Relaxed structures: Ni3CuAl2

In Ni3CuAl2, every Ni atom was replaced by Ru, Rh or Pt. Each began in the structure of Ni3CuAl2, and the atoms and the lattice relaxed within its symmetry.

Ni3CuAl2 (P3m1), relaxed in mBEEF (VASP):
{"group": "P3m1", "cell": {"a": 2.644, "c": 11.666}, "sites": [["Al", "1a", 0, 0, 0.0017], ["Al", "1a", 0, 0, 0.4931], ["Cu", "1b", "1/3", "2/3", 0.6687], ["Ni", "1b", "1/3", "2/3", 0.1633], ["Ni", "1c", "2/3", "1/3", 0.3327], ["Ni", "1c", "2/3", "1/3", 0.8405]]}

Ru3CuAl2 (P3m1), relaxed in r2SCAN (our DFT code):
{"group": "P3m1", "cell": {"a": 2.736, "c": 12.514}, "sites": [["Al", "1a", 0, 0, 0.5012], ["Al", "1a", 0, 0, 0.9985], ["Cu", "1b", "1/3", "2/3", 0.6638], ["Ru", "1b", "1/3", "2/3", 0.1672], ["Ru", "1c", "2/3", "1/3", 0.334], ["Ru", "1c", "2/3", "1/3", 0.8353]]}

Ru3CuAl2 (P3m1), relaxed in PBEsol (our DFT code):
{"group": "P3m1", "cell": {"a": 2.726, "c": 12.487}, "sites": [["Al", "1a", 0, 0, 0.5017], ["Al", "1a", 0, 0, 0.9984], ["Cu", "1b", "1/3", "2/3", 0.664], ["Ru", "1b", "1/3", "2/3", 0.1675], ["Ru", "1c", "2/3", "1/3", 0.3338], ["Ru", "1c", "2/3", "1/3", 0.8346]]}

Ru3CuAl2 (P3m1), relaxed in LDA (VASP):
{"group": "P3m1", "cell": {"a": 2.71, "c": 12.39}, "sites": [["Al", "1a", 0, 0, 0.5025], ["Al", "1a", 0, 0, 0.9981], ["Cu", "1b", "1/3", "2/3", 0.664], ["Ru", "1b", "1/3", "2/3", 0.1673], ["Ru", "1c", "2/3", "1/3", 0.3341], ["Ru", "1c", "2/3", "1/3", 0.834]]}

Ru3CuAl2 (P3m1), relaxed in mBEEF (VASP):
{"group": "P3m1", "cell": {"a": 2.725, "c": 12.434}, "sites": [["Al", "1a", 0, 0, 0.5002], ["Al", "1a", 0, 0, 0.9992], ["Cu", "1b", "1/3", "2/3", 0.6623], ["Ru", "1b", "1/3", "2/3", 0.1678], ["Ru", "1c", "2/3", "1/3", 0.3345], ["Ru", "1c", "2/3", "1/3", 0.8361]]}

Ru3CuAl2 (P3m1), relaxed in HSE06 (our DFT code):
{"group": "P3m1", "cell": {"a": 2.728, "c": 12.507}, "sites": [["Al", "1a", 0, 0, 0.4977], ["Al", "1a", 0, 0, 0.9996], ["Cu", "1b", "1/3", "2/3", 0.6639], ["Ru", "1b", "1/3", "2/3", 0.1674], ["Ru", "1c", "2/3", "1/3", 0.3329], ["Ru", "1c", "2/3", "1/3", 0.8384]]}

Rh3CuAl2 (P3m1), relaxed in PBEsol (our DFT code):
{"group": "P3m1", "cell": {"a": 2.753, "c": 12.244}, "sites": [["Al", "1a", 0, 0, 0.5011], ["Al", "1a", 0, 0, 0.9977], ["Cu", "1b", "1/3", "2/3", 0.664], ["Rh", "1b", "1/3", "2/3", 0.1564], ["Rh", "1c", "2/3", "1/3", 0.3432], ["Rh", "1c", "2/3", "1/3", 0.8375]]}

Rh3CuAl2 (P3m1), relaxed in LDA (VASP):
{"group": "P3m1", "cell": {"a": 2.736, "c": 12.14}, "sites": [["Al", "1a", 0, 0, 0.5018], ["Al", "1a", 0, 0, 0.9976], ["Cu", "1b", "1/3", "2/3", 0.664], ["Rh", "1b", "1/3", "2/3", 0.1565], ["Rh", "1c", "2/3", "1/3", 0.3433], ["Rh", "1c", "2/3", "1/3", 0.8368]]}

Rh3CuAl2 (P3m1), relaxed in mBEEF (VASP):
{"group": "P3m1", "cell": {"a": 2.754, "c": 12.239}, "sites": [["Al", "1a", 0, 0, 0.5005], ["Al", "1a", 0, 0, 0.9975], ["Cu", "1b", "1/3", "2/3", 0.6638], ["Rh", "1b", "1/3", "2/3", 0.1545], ["Rh", "1c", "2/3", "1/3", 0.345], ["Rh", "1c", "2/3", "1/3", 0.8388]]}

Rh3CuAl2 (P3m1), relaxed in HSE06 (our DFT code):
{"group": "P3m1", "cell": {"a": 2.765, "c": 12.267}, "sites": [["Al", "1a", 0, 0, 0.4981], ["Al", "1a", 0, 0, 0.9984], ["Cu", "1b", "1/3", "2/3", 0.6643], ["Rh", "1b", "1/3", "2/3", 0.1537], ["Rh", "1c", "2/3", "1/3", 0.3444], ["Rh", "1c", "2/3", "1/3", 0.8411]]}

Pt3CuAl2 (P3m1), relaxed in r2SCAN (our DFT code):
{"group": "P3m1", "cell": {"a": 2.857, "c": 12.299}, "sites": [["Al", "1a", 0, 0, 0.5065], ["Al", "1a", 0, 0, 0.9947], ["Cu", "1b", "1/3", "2/3", 0.6627], ["Pt", "1b", "1/3", "2/3", 0.1503], ["Pt", "1c", "2/3", "1/3", 0.3485], ["Pt", "1c", "2/3", "1/3", 0.8372]]}

Pt3CuAl2 (P3m1), relaxed in PBEsol (our DFT code):
{"group": "P3m1", "cell": {"a": 2.84, "c": 12.282}, "sites": [["Al", "1a", 0, 0, 0.5068], ["Al", "1a", 0, 0, 0.9949], ["Cu", "1b", "1/3", "2/3", 0.6628], ["Pt", "1b", "1/3", "2/3", 0.1519], ["Pt", "1c", "2/3", "1/3", 0.3473], ["Pt", "1c", "2/3", "1/3", 0.8364]]}

Pt3CuAl2 (P3m1), relaxed in LDA (VASP):
{"group": "P3m1", "cell": {"a": 2.827, "c": 12.186}, "sites": [["Al", "1a", 0, 0, 0.5077], ["Al", "1a", 0, 0, 0.9945], ["Cu", "1b", "1/3", "2/3", 0.6627], ["Pt", "1b", "1/3", "2/3", 0.1519], ["Pt", "1c", "2/3", "1/3", 0.3477], ["Pt", "1c", "2/3", "1/3", 0.8356]]}

Pt3CuAl2 (P3m1), relaxed in mBEEF (VASP):
{"group": "P3m1", "cell": {"a": 2.821, "c": 12.248}, "sites": [["Al", "1a", 0, 0, 0.5056], ["Al", "1a", 0, 0, 0.9951], ["Cu", "1b", "1/3", "2/3", 0.6631], ["Pt", "1b", "1/3", "2/3", 0.1514], ["Pt", "1c", "2/3", "1/3", 0.3474], ["Pt", "1c", "2/3", "1/3", 0.8374]]}

Pt3CuAl2 (P3m1), relaxed in HSE06 (our DFT code):
{"group": "P3m1", "cell": {"a": 2.865, "c": 12.284}, "sites": [["Al", "1a", 0, 0, 0.5043], ["Al", "1a", 0, 0, 0.9955], ["Cu", "1b", "1/3", "2/3", 0.6629], ["Pt", "1b", "1/3", "2/3", 0.1501], ["Pt", "1c", "2/3", "1/3", 0.3475], ["Pt", "1c", "2/3", "1/3", 0.8396]]}

Pt3CuAl2 (P3m1), held on the lattice of Ni3CuAl2, relaxed in r2SCAN (our DFT code):
{"group": "P3m1", "cell": {"a": 2.635, "c": 11.781}, "sites": [["Al", "1a", 0, 0, 0.5113], ["Al", "1a", 0, 0, 0.9933], ["Cu", "1b", "1/3", "2/3", 0.661], ["Pt", "1b", "1/3", "2/3", 0.1534], ["Pt", "1c", "2/3", "1/3", 0.3484], ["Pt", "1c", "2/3", "1/3", 0.8326]]}

Pt3CuAl2 (P3m1), held on the lattice of Ni3CuAl2, relaxed in PBEsol (our DFT code):
{"group": "P3m1", "cell": {"a": 2.634, "c": 11.744}, "sites": [["Al", "1a", 0, 0, 0.5114], ["Al", "1a", 0, 0, 0.9934], ["Cu", "1b", "1/3", "2/3", 0.661], ["Pt", "1b", "1/3", "2/3", 0.1541], ["Pt", "1c", "2/3", "1/3", 0.348], ["Pt", "1c", "2/3", "1/3", 0.8322]]}

Pt3CuAl2 (P3m1), held on the lattice of Ni3CuAl2, relaxed in LDA (VASP):
{"group": "P3m1", "cell": {"a": 2.613, "c": 11.604}, "sites": [["Al", "1a", 0, 0, 0.5125], ["Al", "1a", 0, 0, 0.9929], ["Cu", "1b", "1/3", "2/3", 0.6606], ["Pt", "1b", "1/3", "2/3", 0.1541], ["Pt", "1c", "2/3", "1/3", 0.3486], ["Pt", "1c", "2/3", "1/3", 0.8313]]}

Pt3CuAl2 (P3m1), held on the lattice of Ni3CuAl2, relaxed in mBEEF (VASP):
{"group": "P3m1", "cell": {"a": 2.644, "c": 11.67}, "sites": [["Al", "1a", 0, 0, 0.5106], ["Al", "1a", 0, 0, 0.9937], ["Cu", "1b", "1/3", "2/3", 0.6612], ["Pt", "1b", "1/3", "2/3", 0.1541], ["Pt", "1c", "2/3", "1/3", 0.3477], ["Pt", "1c", "2/3", "1/3", 0.8327]]}

Pt3CuAl2 (P3m1), held on the lattice of Ni3CuAl2, relaxed in HSE06 (our DFT code):
{"group": "P3m1", "cell": {"a": 2.667, "c": 11.677}, "sites": [["Al", "1a", 0, 0, 0.5099], ["Al", "1a", 0, 0, 0.994], ["Cu", "1b", "1/3", "2/3", 0.661], ["Pt", "1b", "1/3", "2/3", 0.1532], ["Pt", "1c", "2/3", "1/3", 0.3482], ["Pt", "1c", "2/3", "1/3", 0.8338]]}
